CaPbAg4Ge2S8 (P-42m)

This crystal was built from CaAg2GeS4 (I-42m) by replacing 50% of the Ca by Pb in an ordered pattern.

VASP relaxed the cell in r2SCAN, with PBE PAW potentials (S, Ca_sv, Ge_d, Ag, Pb_d), a 500 eV cutoff, Gaussian smearing of 0.1 eV. That geometry also served for the hybrid HSE06 (VASP). A copy was also relaxed with PBEsol (VASP).

Computing times, on virtual CPUs of a shared Intel Xeon server
Method | k-points | One run
r2SCAN (VASP) | 5×5×5 | not given
PBEsol (VASP) | 5×5×5 | not given
OFR2 (VASP) | 5×5×5 | not given
SCAN (GPAW) | 5×5×5 | 20 min on 8 CPUs
HSE06 (VASP) | 3×3×3 | not given
One run is the wall time to compute the 16-atom cell from scratch, at fixed geometry with those k-points, plus any analysis of its bands, orbitals and charges, which differs between methods. Semilocal runs correct the energies, forces and stresses of HSE06 (VASP) for a coarse k-mesh, and a single run's time leaves them out.

A machine-learned potential finds that this structure, once disturbed, distorts and gains at least 32 meV per atom. Spin-orbit coupling is left out of the properties listed below, though the crystal holds Pb. The formation energy's elemental references include the S8 molecule. Optical values are for the mean permittivity over polarisations, from direct transitions, broadened by 0.1 eV or more, and lack excitons, local fields and phonons. They have a k-mesh of their own (8×8×8), which can leave them a few per cent off. For HSE06 they come from the transitions of r2SCAN, all moved by the difference between the direct gaps, which can jump by a few tenths of an eV where that gap changes its k-point or its bands. The onset of absorption is not the band gap. In tests on known crystals, it was typically 23% too low in PBEsol and 8% too low in r2SCAN, but 9% too high with the hybrid HSE06. The HSE06 k-mesh is coarse, which can put its gap about 0.05 eV off.

The crystal is tetragonal (P-42m). Its primitive cell in extended XYZ format, in Å:
16
Lattice="0 -6.9356 0 0 0 -6.9356 7.3112 0 0" pbc="T T T"
S 2.415 -5.636 -5.636
S 6.009 -2.195 -2.195
S 4.896 -5.636 -1.3
S 1.303 -2.195 -4.74
S 6.009 -4.74 -4.74
S 2.415 -1.3 -1.3
S 4.896 -1.3 -5.636
S 1.303 -4.74 -2.195
Pb 0 0 0
Ca 3.656 -3.468 -3.468
Ge 3.656 0 0
Ge 0 -3.468 -3.468
Ag 1.959 0 -3.468
Ag 5.352 -3.468 0
Ag 1.959 -3.468 0
Ag 5.352 0 -3.468

At 0 K, the machine-learned potential MACE-MPA-0 finds a vibration that is very soft or unstable.

Band gap (eV): r2SCAN gives 0.64, HSE06 gives 1.32, PBEsol gives 0.06
Formation energy (eV/atom): r2SCAN gives −0.606, PBEsol gives −0.498
Volume per atom (Å³): r2SCAN gives 21.98, PBEsol gives 21.11
Onset of strong absorption (10 per μm), in eV: r2SCAN gives 2.75, HSE06 gives 3.35, PBEsol gives 2.18

In r2SCAN the valence edge is mainly S p and Ag d; the conduction edge is mainly Ag s and S s.